Relaxed structures: In4NAs3

One point defect at a time was put into In4NAs3: As vacancy (site 1 of 3); In vacancy (site 2 of 4); In vacancy (site 4 of 4). The perfect cell has 32 atoms. Its lattice was held, and the atoms relaxed.

In4NAs3 (P21), relaxed in PBEsol:
{"group": "P2_1", "cell": {"a": 7.093, "b": 7.05, "c": 7.113, "beta": 90.5}, "sites": [["As", "2a", 0.1251, 0.6123, 0.8587], ["As", "2a", 0.1658, 0.8621, 0.4085], ["As", "2a", 0.3682, 0.16, 0.8958], ["In", "2a", 0.1615, 0.1927, 0.5944], ["In", "2a", 0.189, 0.357, 0.152], ["In", "2a", 0.3116, 0.8449, 0.0706], ["In", "2a", 0.4007, 0.6265, 0.5723], ["N", "2a", 0.3599, 0.3444, 0.416]]}

A neutral As vacancy (site 1 of 3) in In4NAs3 (P21), 32-atom cell, relaxed in PBEsol:
31
Lattice="-7.0821 0 -7.0623 -0.031 -7.0496 7.0931 -0.031 7.0496 7.0931" pbc="T T T"
In -4.426 -1.264 -1.311
As -2.892 0.993 -1.089
As -6.095 -4.309 -0.966
As -6.188 2.562 -0.994
As -1.038 -0.736 0.904
As -4.256 -2.497 1.061
In -2.799 2.253 1.239
As -4.424 4.457 1.202
In -6.099 -5.931 1.412
In -6.016 1.116 1.394
In -6.594 -2.535 2.283
N -4.175 -5.921 2.561
N -4.156 1.145 2.58
In -6.728 4.844 2.568
In -3.148 -0.848 2.811
As -0.774 2.337 2.955
In -4.059 -4.388 4.276
In -3.989 2.6 4.301
N -3.03 -2.37 4.517
As -6.396 -1.149 4.541
N -3.055 4.675 4.51
In -0.071 0.347 4.917
In -1.062 -2.467 5.577
In -1.163 4.476 5.725
As -2.681 0.94 5.913
In -4.222 -1.251 6.006
As -0.938 -0.827 7.992
In -2.955 2.212 8.213
As -0.808 2.494 9.718
In -3.11 -0.9 9.833
In -0.593 1.071 11.919

A neutral In vacancy (site 2 of 4) in In4NAs3 (P21), 32-atom cell, relaxed in PBEsol (doubtful: the result may have an error that comes from the set-up or the analysis):
31
Lattice="-7.0821 0 -7.0623 -0.031 -7.0496 7.0931 -0.031 7.0496 7.0931" pbc="T T T"
As -6.361 -1.086 -2.521
In -4.007 -1.369 -1.451
As -2.898 1.021 -1.243
As -6.086 -4.343 -0.918
As -6.003 2.684 -0.672
As -0.874 -0.762 0.934
As -4.071 4.429 0.911
As -4.277 -2.367 0.966
In -2.87 2.034 1.164
In -6.177 -5.73 1.42
In -5.934 0.893 1.547
In -6.634 -2.025 2.052
In -6.365 4.739 2.281
N -4.414 -5.566 2.581
As -0.864 2.786 2.635
In -2.941 -0.987 2.733
N -4.03 1.028 2.73
In -4.219 -4.329 4.286
N -2.992 -2.432 4.415
In -3.976 2.402 4.442
As -6.62 -1.218 4.546
In -0.437 1.23 4.772
N -2.818 4.124 4.854
In -1.143 -2.599 5.615
In -4.338 -1.316 5.714
In -1.071 4.331 6.038
As -2.587 0.655 6.372
As -1.909 -1.281 7.889
In -3.017 2.336 8.381
As -0.694 2.489 9.656
In -0.59 1.121 11.908

A neutral In vacancy (site 4 of 4) in In4NAs3 (P21), 32-atom cell, relaxed in PBEsol:
31
Lattice="-7.0821 0 -7.0623 -0.031 -7.0496 7.0931 -0.031 7.0496 7.0931" pbc="T T T"
As -6.491 -0.577 -2.548
In -4.34 -1.36 -1.256
As -2.813 0.897 -1.049
As -6.121 -4.344 -0.861
As -6.023 2.688 -0.779
As -4.597 4.135 0.73
As -0.992 -0.884 0.876
As -4.284 -2.535 1.095
In -2.776 2.167 1.287
In -6.17 -6.005 1.545
In -6.079 1.006 1.484
In -6.686 -2.558 2.163
In -6.541 4.754 2.51
N -4.184 -5.949 2.592
N -4.159 1.053 2.609
In -3.056 -0.933 2.778
As -0.792 2.365 3.032
In -3.975 -4.437 4.346
As -6.343 -1.15 4.413
In -4.005 2.492 4.373
N -2.966 -2.398 4.506
N -3.034 4.601 4.473
In -1.012 -2.433 5.551
In -1.091 4.462 5.625
In -4.149 -1.129 5.904
As -2.456 0.933 5.957
As -1.166 -0.845 7.931
In -3.012 2.175 8.197
As -0.839 2.502 9.72
In -3.089 -0.85 9.968
In -0.543 1.064 11.928
